Relaxed structures: C4H8N10O8

Biaxial strain was applied to C4H8N10O8 in the (010) plane. Positive strain is tensile. The atoms and the rest of the lattice relaxed, so that the only stress is the imposed one.

C4H8N10O8 (P-1), relaxed in r2SCAN+rVV10:
{"group": "P-1", "cell": {"a": 5.751, "b": 7.247, "c": 8.09, "alpha": 65.44, "beta": 73.24, "gamma": 67.06}, "sites": [["C", "2i", 0.1223, 0.9184, 0.5124], ["C", "2i", 0.3617, 0.9256, 0.3984], ["H", "2i", 0.0326, 0.7661, 0.0508], ["H", "2i", 0.0828, 0.5897, 0.261], ["H", "2i", 0.2197, 0.5134, 0.0767], ["H", "2i", 0.3233, 0.6779, 0.1126], ["N", "2i", 0.1477, 0.7404, 0.6544], ["N", "2i", 0.1651, 0.6365, 0.1265], ["N", "2i", 0.3153, 0.138, 0.1098], ["N", "2i", 0.4327, 0.0835, 0.2472], ["N", "2i", 0.4648, 0.2524, 0.5195], ["O", "2i", 0.1858, 0.0341, 0.1076], ["O", "2i", 0.2317, 0.3257, 0.5446], ["O", "2i", 0.3335, 0.3044, 0.9745], ["O", "2i", 0.3975, 0.6266, 0.6434]]}

C4H8N10O8 (P-1), -1.6% biaxial strain in the (010) plane, relaxed in r2SCAN+D3(BJ):
{"group": "P-1", "cell": {"a": 5.674, "b": 7.332, "c": 8.05, "alpha": 65.49, "beta": 73.07, "gamma": 67.84}, "sites": [["C", "2i", 0.1221, 0.9193, 0.5115], ["C", "2i", 0.3643, 0.927, 0.3955], ["H", "2i", 0.0395, 0.7647, 0.0479], ["H", "2i", 0.082, 0.592, 0.2592], ["H", "2i", 0.2152, 0.5141, 0.0757], ["H", "2i", 0.3334, 0.6709, 0.1096], ["N", "2i", 0.1451, 0.7433, 0.6531], ["N", "2i", 0.1682, 0.635, 0.1244], ["N", "2i", 0.315, 0.1389, 0.1073], ["N", "2i", 0.4368, 0.0837, 0.2436], ["N", "2i", 0.4626, 0.2486, 0.5239], ["O", "2i", 0.1822, 0.0365, 0.1056], ["O", "2i", 0.2279, 0.3203, 0.5501], ["O", "2i", 0.3325, 0.3048, 0.9726], ["O", "2i", 0.3958, 0.6312, 0.6401]]}

C4H8N10O8 (P-1), -1.6% biaxial strain in the (010) plane, relaxed in rVV10:
{"group": "P-1", "cell": {"a": 5.683, "b": 7.391, "c": 8.119, "alpha": 65.85, "beta": 73.09, "gamma": 67.84}, "sites": [["C", "2i", 0.1218, 0.9186, 0.5114], ["C", "2i", 0.3665, 0.9247, 0.3961], ["H", "2i", 0.0422, 0.7664, 0.0445], ["H", "2i", 0.0762, 0.5981, 0.2574], ["H", "2i", 0.2155, 0.5137, 0.0767], ["H", "2i", 0.3358, 0.6703, 0.1106], ["N", "2i", 0.1417, 0.7436, 0.6525], ["N", "2i", 0.1682, 0.6366, 0.1238], ["N", "2i", 0.3152, 0.1384, 0.1093], ["N", "2i", 0.4387, 0.0819, 0.2456], ["N", "2i", 0.4568, 0.2493, 0.5269], ["O", "2i", 0.1803, 0.0362, 0.1057], ["O", "2i", 0.2202, 0.32, 0.552], ["O", "2i", 0.3317, 0.3064, 0.9754], ["O", "2i", 0.3918, 0.6271, 0.6432]]}

C4H8N10O8 (P-1), -1.6% biaxial strain in the (010) plane, relaxed in r2SCAN+rVV10:
{"group": "P-1", "cell": {"a": 5.658, "b": 7.28, "c": 7.972, "alpha": 65.76, "beta": 73.22, "gamma": 68.1}, "sites": [["C", "2i", 0.1222, 0.9192, 0.5117], ["C", "2i", 0.3648, 0.9273, 0.3952], ["H", "2i", 0.0423, 0.7651, 0.0487], ["H", "2i", 0.0846, 0.5878, 0.2603], ["H", "2i", 0.2165, 0.5138, 0.0725], ["H", "2i", 0.3368, 0.6686, 0.111], ["N", "2i", 0.1446, 0.7424, 0.654], ["N", "2i", 0.1708, 0.6334, 0.1244], ["N", "2i", 0.3141, 0.1382, 0.1054], ["N", "2i", 0.4373, 0.0845, 0.242], ["N", "2i", 0.4623, 0.2487, 0.5237], ["O", "2i", 0.18, 0.0345, 0.1053], ["O", "2i", 0.2272, 0.3202, 0.5499], ["O", "2i", 0.3315, 0.3039, 0.9686], ["O", "2i", 0.3958, 0.6303, 0.6409]]}

C4H8N10O8 (P-1), -0.8% biaxial strain in the (010) plane, relaxed in r2SCAN+D3(BJ):
{"group": "P-1", "cell": {"a": 5.72, "b": 7.317, "c": 8.116, "alpha": 65.32, "beta": 73.07, "gamma": 67.29}, "sites": [["C", "2i", 0.1223, 0.9189, 0.5119], ["C", "2i", 0.363, 0.926, 0.3974], ["H", "2i", 0.0349, 0.7661, 0.0476], ["H", "2i", 0.0797, 0.5956, 0.2588], ["H", "2i", 0.2162, 0.5141, 0.0784], ["H", "2i", 0.3265, 0.6762, 0.1098], ["N", "2i", 0.1465, 0.7423, 0.6533], ["N", "2i", 0.1649, 0.6377, 0.1249], ["N", "2i", 0.316, 0.1387, 0.11], ["N", "2i", 0.4349, 0.083, 0.2467], ["N", "2i", 0.4638, 0.2507, 0.5215], ["O", "2i", 0.1858, 0.0361, 0.1071], ["O", "2i", 0.23, 0.3236, 0.5471], ["O", "2i", 0.3335, 0.3051, 0.9763], ["O", "2i", 0.3966, 0.6292, 0.6416]]}

C4H8N10O8 (P-1), -0.8% biaxial strain in the (010) plane, relaxed in rVV10:
{"group": "P-1", "cell": {"a": 5.729, "b": 7.371, "c": 8.185, "alpha": 65.66, "beta": 73.09, "gamma": 67.32}, "sites": [["C", "2i", 0.1219, 0.9182, 0.5119], ["C", "2i", 0.365, 0.9237, 0.3979], ["H", "2i", 0.0365, 0.767, 0.0459], ["H", "2i", 0.0757, 0.5989, 0.2578], ["H", "2i", 0.2171, 0.5138, 0.0788], ["H", "2i", 0.3287, 0.6756, 0.111], ["N", "2i", 0.1432, 0.7425, 0.6528], ["N", "2i", 0.1652, 0.6384, 0.1249], ["N", "2i", 0.3161, 0.1383, 0.1116], ["N", "2i", 0.4366, 0.0813, 0.2484], ["N", "2i", 0.4581, 0.2513, 0.5245], ["O", "2i", 0.1834, 0.0361, 0.1071], ["O", "2i", 0.2226, 0.323, 0.5491], ["O", "2i", 0.3334, 0.3065, 0.9785], ["O", "2i", 0.3927, 0.6251, 0.6446]]}

C4H8N10O8 (P-1), -0.8% biaxial strain in the (010) plane, relaxed in r2SCAN+rVV10:
{"group": "P-1", "cell": {"a": 5.703, "b": 7.261, "c": 8.037, "alpha": 65.57, "beta": 73.22, "gamma": 67.6}, "sites": [["C", "2i", 0.1223, 0.9188, 0.512], ["C", "2i", 0.3632, 0.9266, 0.3966], ["H", "2i", 0.0376, 0.7656, 0.05], ["H", "2i", 0.0842, 0.5882, 0.2606], ["H", "2i", 0.2182, 0.5136, 0.0744], ["H", "2i", 0.3305, 0.6729, 0.1117], ["N", "2i", 0.1464, 0.7414, 0.6541], ["N", "2i", 0.1683, 0.6347, 0.1254], ["N", "2i", 0.3144, 0.1381, 0.1074], ["N", "2i", 0.4348, 0.0843, 0.2443], ["N", "2i", 0.4635, 0.2503, 0.5219], ["O", "2i", 0.1825, 0.0343, 0.1066], ["O", "2i", 0.2294, 0.3226, 0.5477], ["O", "2i", 0.3323, 0.3042, 0.9713], ["O", "2i", 0.3969, 0.6285, 0.642]]}

C4H8N10O8 (P-1), +0.8% biaxial strain in the (010) plane, relaxed in r2SCAN+D3(BJ):
{"group": "P-1", "cell": {"a": 5.812, "b": 7.262, "c": 8.247, "alpha": 101.07, "beta": 106.94, "gamma": 113.39}, "sites": [["C", "2i", 0.0405, 0.9181, 0.4874], ["C", "2i", 0.2845, 0.9247, 0.5997], ["H", "2i", 0.0024, 0.3139, 0.1126], ["H", "2i", 0.2078, 0.2333, 0.05], ["H", "2i", 0.2653, 0.4858, 0.0816], ["H", "2i", 0.3273, 0.4043, 0.2593], ["N", "2i", 0.1101, 0.26, 0.6536], ["N", "2i", 0.2004, 0.3595, 0.1272], ["N", "2i", 0.2797, 0.7459, 0.5177], ["N", "2i", 0.4553, 0.1389, 0.8858], ["N", "2i", 0.4876, 0.9173, 0.2515], ["O", "2i", 0.0239, 0.6252, 0.3563], ["O", "2i", 0.2265, 0.0357, 0.8903], ["O", "2i", 0.3592, 0.6941, 0.9817], ["O", "2i", 0.437, 0.6714, 0.5426]]}

C4H8N10O8 (P-1), +0.8% biaxial strain in the (010) plane, relaxed in rVV10:
{"group": "P-1", "cell": {"a": 5.822, "b": 7.304, "c": 8.318, "alpha": 100.87, "beta": 106.91, "gamma": 113.19}, "sites": [["C", "2i", 0.0395, 0.9174, 0.4873], ["C", "2i", 0.2842, 0.9224, 0.599], ["H", "2i", 0.0006, 0.6863, 0.8874], ["H", "2i", 0.2043, 0.2315, 0.0474], ["H", "2i", 0.2646, 0.4858, 0.082], ["H", "2i", 0.3261, 0.3991, 0.2577], ["N", "2i", 0.1132, 0.2598, 0.6534], ["N", "2i", 0.1984, 0.3578, 0.1264], ["N", "2i", 0.2845, 0.7451, 0.5205], ["N", "2i", 0.4555, 0.1384, 0.8842], ["N", "2i", 0.4874, 0.919, 0.2533], ["O", "2i", 0.0162, 0.6212, 0.353], ["O", "2i", 0.2246, 0.0357, 0.8904], ["O", "2i", 0.357, 0.6927, 0.9838], ["O", "2i", 0.4444, 0.6715, 0.5446]]}

C4H8N10O8 (P-1), +0.8% biaxial strain in the (010) plane, relaxed in r2SCAN+rVV10:
{"group": "P-1", "cell": {"a": 5.795, "b": 7.23, "c": 8.167, "alpha": 65.17, "beta": 73.22, "gamma": 66.55}, "sites": [["C", "2i", 0.1225, 0.9181, 0.5127], ["C", "2i", 0.3601, 0.9253, 0.3997], ["H", "2i", 0.0282, 0.7665, 0.0519], ["H", "2i", 0.0817, 0.5895, 0.2609], ["H", "2i", 0.2221, 0.5135, 0.0782], ["H", "2i", 0.316, 0.6827, 0.1141], ["N", "2i", 0.1497, 0.7392, 0.6544], ["N", "2i", 0.1624, 0.6378, 0.1276], ["N", "2i", 0.3152, 0.1383, 0.1119], ["N", "2i", 0.4299, 0.0838, 0.2493], ["N", "2i", 0.4657, 0.2537, 0.5179], ["O", "2i", 0.188, 0.0339, 0.1092], ["O", "2i", 0.2335, 0.3277, 0.5428], ["O", "2i", 0.3337, 0.3051, 0.9772], ["O", "2i", 0.399, 0.6246, 0.6442]]}

C4H8N10O8 (P-1), +1.6% biaxial strain in the (010) plane, relaxed in r2SCAN+D3(BJ):
{"group": "P-1", "cell": {"a": 5.858, "b": 7.22, "c": 8.312, "alpha": 101.15, "beta": 106.94, "gamma": 113.47}, "sites": [["C", "2i", 0.0402, 0.9177, 0.487], ["C", "2i", 0.2823, 0.924, 0.598], ["H", "2i", 0.0056, 0.308, 0.1148], ["H", "2i", 0.212, 0.2326, 0.0504], ["H", "2i", 0.2629, 0.4855, 0.0837], ["H", "2i", 0.3296, 0.4029, 0.2593], ["N", "2i", 0.1098, 0.2611, 0.6538], ["N", "2i", 0.2022, 0.3574, 0.1284], ["N", "2i", 0.2768, 0.744, 0.5156], ["N", "2i", 0.4557, 0.139, 0.8835], ["N", "2i", 0.4902, 0.9175, 0.2541], ["O", "2i", 0.0227, 0.6231, 0.3549], ["O", "2i", 0.229, 0.0354, 0.8889], ["O", "2i", 0.3582, 0.6935, 0.9848], ["O", "2i", 0.4324, 0.6687, 0.5399]]}

C4H8N10O8 (P-1), +1.6% biaxial strain in the (010) plane, relaxed in rVV10:
{"group": "P-1", "cell": {"a": 5.868, "b": 7.261, "c": 8.384, "alpha": 100.97, "beta": 106.9, "gamma": 113.3}, "sites": [["C", "2i", 0.039, 0.9169, 0.4868], ["C", "2i", 0.2818, 0.9215, 0.5974], ["H", "2i", 0.0022, 0.3076, 0.1144], ["H", "2i", 0.2092, 0.231, 0.0486], ["H", "2i", 0.2619, 0.4853, 0.0836], ["H", "2i", 0.3281, 0.3991, 0.258], ["N", "2i", 0.113, 0.2611, 0.6538], ["N", "2i", 0.2001, 0.356, 0.1277], ["N", "2i", 0.2811, 0.7431, 0.5183], ["N", "2i", 0.4561, 0.1385, 0.8821], ["N", "2i", 0.4901, 0.9193, 0.2558], ["O", "2i", 0.0148, 0.6189, 0.3515], ["O", "2i", 0.2271, 0.0354, 0.889], ["O", "2i", 0.3555, 0.6923, 0.9866], ["O", "2i", 0.4393, 0.6686, 0.5419]]}

C4H8N10O8 (P-1), +1.6% biaxial strain in the (010) plane, relaxed in r2SCAN+rVV10:
{"group": "P-1", "cell": {"a": 5.841, "b": 7.203, "c": 8.231, "alpha": 100.92, "beta": 106.78, "gamma": 113.83}, "sites": [["C", "2i", 0.0402, 0.9176, 0.4869], ["C", "2i", 0.2833, 0.9246, 0.5986], ["H", "2i", 0.0048, 0.3112, 0.1166], ["H", "2i", 0.211, 0.2334, 0.0533], ["H", "2i", 0.2614, 0.4861, 0.0798], ["H", "2i", 0.3318, 0.4108, 0.2614], ["N", "2i", 0.1108, 0.2621, 0.6546], ["N", "2i", 0.2021, 0.3606, 0.1291], ["N", "2i", 0.2776, 0.7444, 0.5158], ["N", "2i", 0.4541, 0.1384, 0.8858], ["N", "2i", 0.4888, 0.9164, 0.252], ["O", "2i", 0.0225, 0.6225, 0.3545], ["O", "2i", 0.2246, 0.0337, 0.8894], ["O", "2i", 0.3599, 0.6944, 0.9803], ["O", "2i", 0.434, 0.6696, 0.5401]]}

C4H8N10O8 (P-1), +1.6% biaxial strain in the (010) plane, other dimensions held, relaxed in r2SCAN+D3(BJ):
{"group": "P-1", "cell": {"a": 5.858, "b": 7.328, "c": 8.312, "alpha": 64.79, "beta": 73.07, "gamma": 66.51}, "sites": [["C", "2i", 0.1213, 0.9188, 0.5125], ["C", "2i", 0.3568, 0.9255, 0.4008], ["H", "2i", 0.0228, 0.7652, 0.0494], ["H", "2i", 0.0741, 0.598, 0.2581], ["H", "2i", 0.2197, 0.5153, 0.0832], ["H", "2i", 0.3051, 0.6903, 0.1118], ["N", "2i", 0.1479, 0.7419, 0.6529], ["N", "2i", 0.1558, 0.6421, 0.1269], ["N", "2i", 0.3171, 0.1398, 0.1158], ["N", "2i", 0.4275, 0.0828, 0.2533], ["N", "2i", 0.4712, 0.2523, 0.5177], ["O", "2i", 0.1928, 0.0379, 0.1094], ["O", "2i", 0.2417, 0.3264, 0.5427], ["O", "2i", 0.3373, 0.3063, 0.9851], ["O", "2i", 0.3942, 0.6279, 0.6432]]}

C4H8N10O8 (P-1), +1.6% biaxial strain in the (010) plane, other dimensions held, relaxed in rVV10:
{"group": "P-1", "cell": {"a": 5.868, "b": 7.377, "c": 8.384, "alpha": 100.9, "beta": 106.9, "gamma": 113.38}, "sites": [["C", "2i", 0.0389, 0.918, 0.4874], ["C", "2i", 0.2818, 0.9228, 0.5985], ["H", "2i", 0.001, 0.3092, 0.111], ["H", "2i", 0.2091, 0.2332, 0.0472], ["H", "2i", 0.2646, 0.4848, 0.0838], ["H", "2i", 0.3254, 0.3966, 0.2566], ["N", "2i", 0.1134, 0.2579, 0.6525], ["N", "2i", 0.1998, 0.3561, 0.1261], ["N", "2i", 0.2809, 0.7465, 0.5204], ["N", "2i", 0.4573, 0.1392, 0.8824], ["N", "2i", 0.4898, 0.9194, 0.2554], ["O", "2i", 0.0139, 0.6237, 0.3535], ["O", "2i", 0.2291, 0.0382, 0.8908], ["O", "2i", 0.3537, 0.6926, 0.9875], ["O", "2i", 0.4387, 0.6731, 0.5448]]}

C4H8N10O8 (P-1), +1.6% biaxial strain in the (010) plane, other dimensions held, relaxed in r2SCAN+rVV10:
{"group": "P-1", "cell": {"a": 5.841, "b": 7.274, "c": 8.232, "alpha": 65.07, "beta": 73.22, "gamma": 66.74}, "sites": [["C", "2i", 0.1214, 0.9187, 0.5125], ["C", "2i", 0.3572, 0.926, 0.4002], ["H", "2i", 0.0248, 0.7645, 0.0527], ["H", "2i", 0.0804, 0.5905, 0.2606], ["H", "2i", 0.2217, 0.5145, 0.0799], ["H", "2i", 0.3097, 0.6871, 0.1135], ["N", "2i", 0.148, 0.7409, 0.6536], ["N", "2i", 0.1595, 0.639, 0.1279], ["N", "2i", 0.3159, 0.1392, 0.1135], ["N", "2i", 0.4276, 0.0839, 0.2513], ["N", "2i", 0.4705, 0.2521, 0.5179], ["O", "2i", 0.1902, 0.036, 0.1087], ["O", "2i", 0.2405, 0.3257, 0.5429], ["O", "2i", 0.3361, 0.3055, 0.9806], ["O", "2i", 0.3949, 0.6272, 0.6436]]}
